Computed properties of TiGe2S2O4 (P1)

This crystal was modelled from SnGe2O6 (C2; itself made from GeO2 by substitution) by replacing 33.3% of the O by S in an ordered pattern, then replacing Sn by Ti.

r2SCAN: meta-GGA DFT (VASP), gave the structure
PBEsol: plane-wave DFT (VASP), relaxed for itself
PBE+U: local-orbital DFT (SIESTA; U = 3.5 eV on Ti 3d), relaxed for itself

Computing times, on virtual CPUs of a shared server
Method | k-points | One run
r2SCAN (VASP) | 6×6×5 | not given
r2SCAN (GPAW) | 6×6×5 | 16 min on 8 CPUs
PBEsol (VASP) | 6×6×5 | not given
PBE+U (SIESTA) | 6×6×5 | not given
One run is the wall time to compute the 9-atom cell from scratch, at fixed geometry with those k-points, plus any analysis of its bands, orbitals and charges, which differs between methods.

The formation energy's elemental references include the S8 molecule.

The crystal is triclinic (P1). Its primitive cell in JSON:
{"lattice_angstrom": [[-0.0269, -5.3077, 2.4362], [-0.0586, -5.3757, -2.5683], [5.9793, 0.0586, 0.0368]], "species": ["O", "O", "O", "O", "S", "S", "Ge", "Ge", "Ti"], "fractional": [[0.5871, 0.2355, 0.7944], [0.092, 0.6105, 0.1101], [0.392, 0.1413, 0.3884], [0.9283, 0.6828, 0.5794], [0.7248, 0.374, 0.3002], [0.2724, 0.9683, 0.8567], [0.5605, 0.9905, 0.6492], [0.0274, 0.4644, 0.3331], [0.4155, 0.5326, 0.9885]]}

Property | r2SCAN | PBEsol | PBE+U
Band gap (eV) | 2.57 | 2.27 | 2.21
Formation energy (eV/atom) | −1.670 | −1.550 | n/a
Volume per atom (Å³) | 17.75 | 17.64 | 18.23

In r2SCAN the gap is indirect; the valence edge is mainly S p; the conduction edge is mainly Ti d.

At 0 K, the machine-learned potential SevenNet-l3i5 finds no imaginary vibration in a supercell of 72 atoms.